Bi6S2Se2Te5 (C2/m)

This crystal was built from Sb6S2Se2Te5 (C2/m; itself made from Sb2Te3 by substitution) by replacing Sb by Bi.

Method
r2SCAN+D3(BJ): meta-GGA DFT (VASP), gave the structure
HSE06+D3(BJ): hybrid DFT (VASP), at the r2SCAN+D3(BJ) geometry
rev-vdW-DF2: plane-wave DFT (VASP), relaxed for itself

Computing times, on virtual CPUs of a shared Intel Xeon server
Method | k-points | One run
r2SCAN+D3(BJ) (VASP) | 7×3×7 | not given
r2SCAN+D3(BJ) (GPAW) | 7×3×7 | 58 min on 8 CPUs
rev-vdW-DF2 (VASP) | 7×3×7 | not given
TM (VASP) | 7×3×7 | not given
HSE06+D3(BJ) (VASP) | 4×2×4 | not given
One run is the wall time to compute the 15-atom cell from scratch, at fixed geometry with those k-points, plus any analysis of its bands, orbitals and charges, which differs between methods.

Spin-orbit coupling is left out of the properties listed below, though the crystal holds Bi and Te. The formation energy's elemental references include the S8 molecule.

Structure
data_Bi6S2Se2Te5
_symmetry_space_group_name_H-M 'C2/m'
_symmetry_Int_Tables_number 12
_cell_length_a 22.035
_cell_length_b 4.249
_cell_length_c 10.664
_cell_angle_alpha 90
_cell_angle_beta 104.48
_cell_angle_gamma 90
loop_
_atom_site_label
_atom_site_fract_x
_atom_site_fract_y
_atom_site_fract_z
S1 0.2385 0 0.6833
Se1 0.8343 0 0.0091
Bi1 0.6398 0 0.1863
Bi2 0.2965 0 0.1829
Bi3 0.0319 0 0.7996
Te1 0.4273 0 0.3658
Te2 0.1052 0 0.3596
Te3 0 0.5 0

Properties
Band gap (eV): r2SCAN+D3(BJ) gives 0.77, HSE06+D3(BJ) gives 0.94, rev-vdW-DF2 gives 0.35
Formation energy (eV/atom): r2SCAN+D3(BJ) gives −0.337, rev-vdW-DF2 gives −0.303
Volume per atom (Å³): r2SCAN+D3(BJ) gives 32.22, rev-vdW-DF2 gives 32.11
Harmonic-mean electron mass (m_e): r2SCAN+D3(BJ) gives 0.155, rev-vdW-DF2 gives 0.117
Harmonic-mean hole mass (m_e): r2SCAN+D3(BJ) gives 0.24, rev-vdW-DF2 gives 0.17

In r2SCAN+D3(BJ) the gap is indirect; the valence edge is mainly Te p; the conduction edge is mainly Bi p.